Relaxed structures: VB2

In VB2, one V atom in 8 was replaced by Li, Co or Ru. All runs used one cell of 24 atoms, in which the atoms and the lattice relaxed.

Li substituting for V in VB2 (P6/mmm), 1 in 8, relaxed in PBEsol (VASP):
{"group": "P6/mmm", "cell": {"a": 5.953, "c": 5.991}, "sites": [["B", "4h", "1/3", "2/3", 0.2501], ["B", "12o", 0.1661, 0.3322, 0.2488], ["Li", "1a", 0, 0, 0], ["V", "1b", 0, 0, 0.5], ["V", "3f", 0, 0.5, 0], ["V", "3g", 0, 0.5, 0.5]]}

Co substituting for V in VB2 (P6/mmm), 1 in 8, spin-polarized, relaxed in PBEsol (VASP):
{"group": "Amm2", "cell": {"a": 5.967, "b": 10.328, "c": 5.964}, "sites": [["B", "8f", 0.2479, 0.1667, 0.5025], ["B", "8f", 0.2494, 0.0831, 0.7529], ["B", "8f", 0.2499, 0.1664, 0.0023], ["B", "8f", 0.2506, 0.0833, 0.2522], ["Co", "2a", 0, 0, 0.0129], ["V", "2a", 0, 0, 0.5031], ["V", "2b", 0.5, 0, 0.001], ["V", "2b", 0.5, 0, 0.5016], ["V", "4d", 0, 0.2498, 0.7525], ["V", "4e", 0.5, 0.2497, 0.2526]]}

Ru substituting for V in VB2 (P6/mmm), 1 in 8, relaxed in PBEsol (VASP):
{"group": "P6/mmm", "cell": {"a": 5.98, "c": 6.033}, "sites": [["B", "4h", "1/3", "2/3", 0.2477], ["B", "12o", 0.1678, 0.3356, 0.2557], ["Ru", "1a", 0, 0, 0], ["V", "1b", 0, 0, 0.5], ["V", "3f", 0, 0.5, 0], ["V", "3g", 0, 0.5, 0.5]]}

Ru substituting for V in VB2 (P6/mmm), 1 in 8, relaxed in r2SCAN (VASP):
{"group": "P6/mmm", "cell": {"a": 5.987, "c": 6.096}, "sites": [["B", "4h", "1/3", "2/3", 0.248], ["B", "12o", 0.1678, 0.3355, 0.2557], ["Ru", "1a", 0, 0, 0], ["V", "1b", 0, 0, 0.5], ["V", "3f", 0, 0.5, 0], ["V", "3g", 0, 0.5, 0.5]]}
